Crystal record: Ti3Ni12Ga (P-6m2)

The starting structure is that of Ti3Ni12Al (P-6m2), with Al replaced by Ga.

Method
VASP relaxed the atoms and the lattice in PBE, with PBE PAW potentials (Ti_pv, Ni_pv, Ga_d), a 520 eV cutoff, Gaussian smearing of 0.1 eV and 6×6×3 k-points along the computed cell's own vectors. The spins are collinear and spin–orbit coupling is left out, so no moment has an orbital part. An atom's moment is the part within a sphere round it, so the atoms' moments needn't add up to the cell's.

Computing times, on virtual CPUs of a shared server
Method | k-points | Work | Runs | Total CPU time
PBE (VASP) | 6×6×3 | 1 cell of 16 atoms, relaxed | 4 | 2.5 h
A total includes any relaxation, mostly from another method's geometry, and further runs for band edges, spin states, other properties or references, whose cells and meshes can differ.

The PBE formation energy is against the pure elements, each relaxed by the same method, and has no fitted corrections. In a test on known compounds, such values lay typically 0.05 eV per atom from measured enthalpies, and over 0.18 in one case of ten. It doesn't show whether the crystal is stable against other compounds.

Results
Net spin moment of the 16-atom cell: PBE gives 0.00 μB
Formation energy: PBE gives −0.433 eV/atom
Volume: PBE gives 11.59 Å³ per atom

In PBE the state given has no atom with a moment of 0.1 μB or more, and no gap or one of under 0.1 eV. Its spins started with sizes of 1.5 μB on Ni. The crystal was first relaxed from a start with parallel spins, and two other patterns of signs were then tried at that geometry. Both ended with much the same moments as the first. An order that wasn't tried may lie lower. The relaxation kept the symmetry of the atoms and their starting spins. Any distortions of under 0.02 Å were then averaged out.

Structure
The crystal is hexagonal, P-6m2 (No. 187), with a = 5.085 Å, c = 8.286 Å. These and the sites are of the conventional cell, and the computed one has 16 atoms.

Element | Site | Position | Spin moment in PBE (μB)
Ti | 1c | 1/3, 2/3, 0 | 0.00
Ti | 2g | 0, 0, 0.2465 | 0.00
Ni | 3k | 0.1712, 0.3425, 1/2 | 0.00
Ni | 3j | 0.3447, 0.1724, 0 | 0.00
Ni | 6n | 0.0007, 0.5004, 0.2500 | 0.00
Ga | 1f | 2/3, 1/3, 1/2 | 0.00